Relaxed structures: ZnAs2

In ZnAs2, one Zn atom in 8 (site 1 of 2) was replaced by Li or Co. All runs used one cell of 24 atoms, in which the atoms and the lattice relaxed.

Li substituting for Zn (site 1 of 2) in ZnAs2 (P21/c), 1 in 8, relaxed in r2SCAN:
24
Lattice="-0.0043 7.7535 0.0298 -1.6749 0.0312 7.6345 9.4126 -0.0053 0.0622" pbc="T T T"
As 7.037 3.796 0.53
As 7.062 0.094 0.563
As 8.532 1.958 0.939
Zn 8.436 5.807 0.901
As 3.29 7.143 1.714
Zn 3.285 4.655 1.77
Zn 5.259 0.788 2.144
As 5.292 3.297 2.171
As 0.073 5.867 3.043
Li 0.239 1.951 3.066
As 1.595 7.711 3.344
As 1.535 3.98 3.379
As 6.172 0.093 4.36
As 6.208 3.793 4.392
As 7.704 1.925 4.635
Zn 7.601 5.837 4.667
Zn 2.456 6.997 5.544
As 2.437 4.512 5.563
As 4.436 0.608 6
Zn 4.403 3.108 5.977
Zn -0.765 1.965 6.836
As -0.833 5.812 6.843
As 0.661 7.696 7.144
As 0.686 3.96 7.192

Li substituting for Zn (site 1 of 2) in ZnAs2 (P21/c), 1 in 8, relaxed in PBEsol:
24
Lattice="-0.0055 7.7195 0.0299 -1.6654 0.0317 7.5877 9.3697 -0.0067 0.064" pbc="T T T"
As 7.007 3.782 0.519
As 7.026 0.088 0.574
Zn 8.393 5.781 0.899
As 8.503 1.949 0.954
As 3.283 7.106 1.703
Zn 3.272 4.637 1.757
Zn 5.231 0.79 2.131
As 5.259 3.278 2.155
As 0.069 5.84 3.025
Li 0.248 1.941 3.054
As 1.591 7.685 3.333
As 1.533 3.954 3.351
As 6.144 0.086 4.323
As 6.174 3.782 4.375
As 7.681 1.918 4.598
Zn 7.561 5.81 4.637
As 2.435 4.496 5.534
Zn 2.449 6.962 5.514
Zn 4.381 3.087 5.942
As 4.411 0.61 5.964
Zn -0.769 1.956 6.793
As -0.837 5.788 6.799
As 0.661 7.672 7.089
As 0.681 3.934 7.157

Co substituting for Zn (site 1 of 2) in ZnAs2 (P21/c), 1 in 8, spin-polarized, relaxed in r2SCAN:
24
Lattice="-0.0001 7.679 -0.0014 -1.7103 -0.0007 7.8015 9.2419 -0.0004 -0.0178" pbc="T T T"
As 6.934 0.095 0.514
As 6.889 3.772 0.491
Zn 8.302 5.752 0.809
As 8.456 1.96 0.864
Zn 3.194 4.603 1.745
As 3.172 7.094 1.718
Zn 5.168 0.763 2.146
As 5.197 3.253 2.18
Co 0.078 1.923 3.078
As -0.058 5.812 3.061
As 1.417 3.899 3.362
As 1.47 7.667 3.394
As 6.035 0.063 4.38
As 6.091 3.736 4.406
As 7.62 1.872 4.693
Zn 7.447 5.765 4.704
As 2.331 4.424 5.584
Zn 2.353 6.917 5.617
Zn 4.326 3.074 6.048
As 4.354 0.588 6.078
Zn -0.757 1.92 6.982
As -0.908 5.708 6.96
As 0.661 3.902 7.295
As 0.606 7.572 7.278

Co substituting for Zn (site 1 of 2) in ZnAs2 (P21/c), 1 in 8, spin-polarized, relaxed in PBEsol (doubtful):
24
Lattice="0.0053 7.6946 0.0024 -1.6705 0.0019 7.625 9.203 0.0062 0.0213" pbc="T T T"
As 6.904 0.105 0.55
As 6.888 3.754 0.506
Zn 8.21 5.767 0.821
As 8.46 1.945 0.991
Zn 3.198 4.639 1.732
As 3.164 7.112 1.726
Zn 5.128 0.783 2.117
As 5.161 3.257 2.151
Co 0.19 1.938 3.035
As -0.028 5.795 2.993
As 1.4 0.027 3.333
As 1.401 3.858 3.277
As 6.06 0.093 4.287
As 6.089 3.737 4.354
As 7.688 1.904 4.548
Zn 7.381 5.776 4.605
As 2.367 4.449 5.467
Zn 2.385 6.929 5.496
As 4.354 0.605 5.949
Zn 4.323 3.069 5.94
Zn -0.72 1.93 6.834
As -0.871 5.742 6.802
As 0.678 3.922 7.15
As 0.641 7.603 7.118
